Relaxed structures: Ba2PtSi

Films of Ba2PtSi with (11-20) faces were cut to different thicknesses. Each has the bulk's composition, and bare surfaces. Indices refer to the conventional cell of the ordered crystal (R3m). The in-plane lattice was held at the bulk's, and all atoms relaxed.

Ba2PtSi (R3m), relaxed in PBEsol:
{"group": "R3m", "cell": {"a": 4.32, "c": 26.37}, "sites": [["Ba", "3a", 0, 0, 0.0021], ["Ba", "3a", 0, 0, 0.8409], ["Pt", "3a", 0, 0, 0.5882], ["Si", "3a", 0, 0, 0.2548]]}

The (11-20) surface of Ba2PtSi (R3m), 4.3 Å film, relaxed in r2SCAN:
8
Lattice="9.3871 0.0454 0 -2.0637 7.2711 0 0 0 15.1598" pbc="T T F"
Ba 4.309 2.334 6.297
Ba 8.237 3.523 6.304
Si 5.47 5.742 6.317
Pt 6.91 0.666 7.007
Pt 5.878 4.302 8.153
Si 6.502 2.107 8.842
Ba 3.277 5.969 8.863
Ba 7.205 7.159 8.856

The (11-20) surface of Ba2PtSi (R3m), 4.3 Å film, relaxed in PBEsol:
8
Lattice="9.1355 0.0003 0 -2.043 7.1979 0 0 0 15.1598" pbc="T T F"
Ba 4.178 2.31 6.317
Ba 7.996 3.449 6.325
Si 5.303 5.62 6.309
Pt 6.723 0.628 6.962
Pt 5.702 4.227 8.198
Ba 3.157 5.909 8.842
Ba 6.974 7.048 8.835
Si 6.324 2.021 8.851

The (11-20) surface of Ba2PtSi (R3m), 6.5 Å film, relaxed in r2SCAN:
12
Lattice="9.3871 0.0454 0 -2.0637 7.2711 0 0 0 17.3195" pbc="T T F"
Ba 4.328 2.516 6.218
Ba 8.146 3.548 6.267
Si 5.568 5.554 6.525
Pt 6.915 0.578 6.833
Ba 0.079 0.05 8.66
Si 6.43 1.977 8.66
Pt 5.957 4.306 8.66
Ba 3.009 6.028 8.66
Pt 6.915 0.578 10.486
Si 5.568 5.554 10.794
Ba 4.328 2.516 11.102
Ba 8.146 3.548 11.053

The (11-20) surface of Ba2PtSi (R3m), 6.5 Å film, relaxed in PBEsol:
12
Lattice="9.1355 0.0003 0 -2.043 7.1979 0 0 0 17.3195" pbc="T T F"
Ba 4.196 2.456 6.247
Ba 7.919 3.475 6.301
Si 5.389 5.457 6.489
Pt 6.728 0.543 6.816
Ba 0.061 0.041 8.66
Si 6.251 1.923 8.66
Pt 5.772 4.25 8.66
Ba 2.916 5.946 8.66
Pt 6.728 0.543 10.504
Si 5.389 5.457 10.831
Ba 7.919 3.475 11.019
Ba 4.196 2.456 11.072

The (11-20) surface of Ba2PtSi (R3m), 8.6 Å film, relaxed in r2SCAN:
16
Lattice="9.3871 0.0454 0 -2.0637 7.2711 0 0 0 19.4793" pbc="T T F"
Ba 4.337 2.445 6.303
Ba 8.191 3.482 6.31
Si 5.548 5.552 6.549
Pt 6.938 0.572 6.869
Pt 5.899 4.356 8.597
Ba 2.965 6.071 8.622
Ba 0.078 0.065 8.653
Si 6.509 1.943 8.767
Si 5.477 5.579 10.712
Ba -0.954 3.7 10.826
Pt 6.931 0.72 10.882
Ba 3.997 2.436 10.857
Pt 5.906 4.207 12.611
Si 6.58 1.917 12.931
Ba 3.305 6.08 13.176
Ba 7.159 7.117 13.17

The (11-20) surface of Ba2PtSi (R3m), 8.6 Å film, relaxed in PBEsol:
16
Lattice="9.1355 0.0003 0 -2.043 7.1979 0 0 0 19.4793" pbc="T T F"
Ba 4.206 2.389 6.337
Ba 7.962 3.42 6.346
Si 5.378 5.448 6.514
Pt 6.75 0.533 6.83
Pt 5.709 4.279 8.604
Ba 2.88 5.997 8.628
Ba 0.049 0.059 8.656
Si 6.33 1.889 8.756
Si 5.308 5.488 10.723
Ba -0.973 3.658 10.824
Pt 6.731 0.68 10.875
Ba 3.902 2.398 10.851
Pt 5.729 4.132 12.649
Si 6.399 1.849 12.966
Ba 3.185 5.988 13.143
Ba 6.94 7.019 13.133
